Orthorhombic Mn4Zr2Si5 from first principles

The starting structure is that of Cr4Zr2Si5 (Ibam), with Cr replaced by Mn.

Method
VASP relaxed the atoms and the lattice in PBE, with PBE PAW potentials (Si, Mn_pv, Zr_sv), a 520 eV cutoff, Gaussian smearing of 0.1 eV and 5×5×5 k-points along the computed cell's own vectors. The spins are collinear and spin–orbit coupling is left out, so no moment has an orbital part. An atom's moment is the part within a sphere round it, so the atoms' moments needn't add up to the cell's. In a test, such moments on V to Ni lay typically 0.2 to 0.4 μB from measured ordered moments. In a test, a search of spin orders like the one below ended with antiparallel spins for three in four known antiferromagnets, and with parallel ones for seven in eight ferromagnets.

Computing times, on virtual CPUs of a shared Intel Xeon server
Method | k-points | Work | Runs | Total CPU time
PBE (VASP) | 5×5×5 | 1 cell of 22 atoms, relaxed | 7 | 16 h
A total includes any relaxation, mostly from another method's geometry, and further runs for band edges, spin states, other properties or references, whose cells and meshes can differ.

The PBE formation energy is against the pure elements, each relaxed by the same method, and has no fitted corrections. In a test on known compounds, such values lay typically 0.05 eV per atom from measured enthalpies, and over 0.18 in one case of ten. It doesn't show whether the crystal is stable against other compounds.

Structure
The crystal is orthorhombic (Ibam). Its 22-atom cell in extended XYZ format, in Å:
22
Lattice="0 0 5.0577 7.5577 0 0 -3.7789 7.9203 2.5289" pbc="T T T"
Si 0 0 1.264
Si 0 0 3.793
Si 1.581 3.314 2.529
Si 2.198 4.606 5.058
Si 0.525 6.865 2.529
Si 3.254 1.055 5.058
Si 4.304 1.055 2.529
Si -0.525 6.865 5.058
Si -1.581 3.314 5.058
Si 5.36 4.606 2.529
Mn 3.779 3.061 3.793
Mn 0 4.859 6.322
Mn 1.915 0.902 2.529
Mn 1.863 7.018 5.058
Mn -1.863 7.018 2.529
Mn 5.642 0.902 5.058
Mn 0 4.859 3.793
Mn 3.779 3.061 1.264
Zr 2.853 5.681 2.529
Zr 0.925 2.24 5.058
Zr -0.925 2.24 2.529
Zr 4.704 5.681 5.058

Spin moments in μB, in the same order of atoms:
PBE: 0.00 0.00 −0.01 0.01 0.03 −0.03 −0.03 0.03 −0.01 0.01 1.97 −1.97 1.68 −1.68 −1.68 1.68 −1.97 1.97 −0.04 0.04 0.04 −0.04

Results
Property | Method and value
Net spin moment of the 22-atom cell | PBE gives 0.00 μB
Formation energy | PBE gives −0.590 eV/atom
Volume | PBE gives 13.76 Å³ per atom

In PBE the state given has antiparallel spins that cancel, and no gap or one of under 0.1 eV. Its spins started with sizes of 4 μB on some of the Mn. The crystal was first relaxed from a start with parallel spins, and two other patterns of signs were then tried at that geometry. The lower lay 38 meV per atom of Mn below the first state, so it was relaxed in its turn and is the one given. The first had antiparallel spins that don't cancel, with a net moment of 4.72 μB for this cell. An order that wasn't tried may lie lower. The relaxation kept the symmetry of the atoms and their starting spins. Any distortions of under 0.02 Å were then averaged out.